Relaxed structures: AlBN2

Biaxial strain was applied to AlBN2 in the (100) plane. Positive strain is tensile. Indices refer to the conventional cell of the ordered crystal (Pmn21). The atoms and the rest of the lattice relaxed, so that the only stress is the imposed one.

AlBN2 (Pmn21), +1% biaxial strain in the (100) plane, relaxed in r2SCAN (VASP):
{"group": "Pmn2_1", "cell": {"a": 2.817, "b": 5.067, "c": 4.563}, "sites": [["Al", "2a", 0, 0.0953, 0.4971], ["B", "2a", 0, 0.4163, 0.9953], ["N", "2a", 0, 0.1206, 0.9028], ["N", "2a", 0, 0.445, 0.3547]]}

AlBN2 (Pmn21), +1% biaxial strain in the (100) plane, relaxed in PBEsol (Quantum ESPRESSO):
{"group": "Pmn2_1", "cell": {"a": 2.808, "b": 5.095, "c": 4.547}, "sites": [["Al", "2a", 0, 0.0963, 0.4952], ["B", "2a", 0, 0.4177, 0.9955], ["N", "2a", 0, 0.1235, 0.9047], ["N", "2a", 0, 0.4471, 0.3546]]}

AlBN2 (Pmn21), +2% biaxial strain in the (100) plane, relaxed in r2SCAN (VASP):
{"group": "Pmn2_1", "cell": {"a": 2.805, "b": 5.117, "c": 4.608}, "sites": [["Al", "2a", 0, 0.0951, 0.4986], ["B", "2a", 0, 0.4165, 0.9942], ["N", "2a", 0, 0.1215, 0.902], ["N", "2a", 0, 0.4439, 0.3552]]}

AlBN2 (Pmn21), +2% biaxial strain in the (100) plane, relaxed in PBEsol (Quantum ESPRESSO):
{"group": "Pmn2_1", "cell": {"a": 2.797, "b": 5.145, "c": 4.592}, "sites": [["Al", "2a", 0, 0.0961, 0.4968], ["B", "2a", 0, 0.4178, 0.9945], ["N", "2a", 0, 0.1244, 0.9039], ["N", "2a", 0, 0.4459, 0.3548]]}

AlBN2 (Pmn21), +3% biaxial strain in the (100) plane, relaxed in r2SCAN (VASP):
{"group": "Pmn2_1", "cell": {"a": 2.794, "b": 5.167, "c": 4.653}, "sites": [["Al", "2a", 0, 0.0948, 0.5001], ["B", "2a", 0, 0.4167, 0.9929], ["N", "2a", 0, 0.1223, 0.9012], ["N", "2a", 0, 0.4431, 0.3559]]}

AlBN2 (Pmn21), +3% biaxial strain in the (100) plane, relaxed in PBEsol (Quantum ESPRESSO):
{"group": "Pmn2_1", "cell": {"a": 2.786, "b": 5.196, "c": 4.637}, "sites": [["Al", "2a", 0, 0.0958, 0.4983], ["B", "2a", 0, 0.4179, 0.9934], ["N", "2a", 0, 0.1253, 0.9031], ["N", "2a", 0, 0.445, 0.3552]]}

AlBN2 (Pmn21), +3% biaxial strain in the (100) plane, other dimensions held, relaxed in r2SCAN (VASP):
{"group": "Pmn2_1", "cell": {"a": 2.83, "b": 5.167, "c": 4.653}, "sites": [["Al", "2a", 0, 0.0943, 0.4994], ["B", "2a", 0, 0.416, 0.9939], ["N", "2a", 0, 0.1214, 0.9016], ["N", "2a", 0, 0.4432, 0.3552]]}

AlBN2 (Pmn21), +3% biaxial strain in the (100) plane, other dimensions held, relaxed in PBEsol (Quantum ESPRESSO):
{"group": "Pmn2_1", "cell": {"a": 2.822, "b": 5.196, "c": 4.637}, "sites": [["Al", "2a", 0, 0.0952, 0.4976], ["B", "2a", 0, 0.4173, 0.9942], ["N", "2a", 0, 0.1244, 0.9035], ["N", "2a", 0, 0.4452, 0.3547]]}
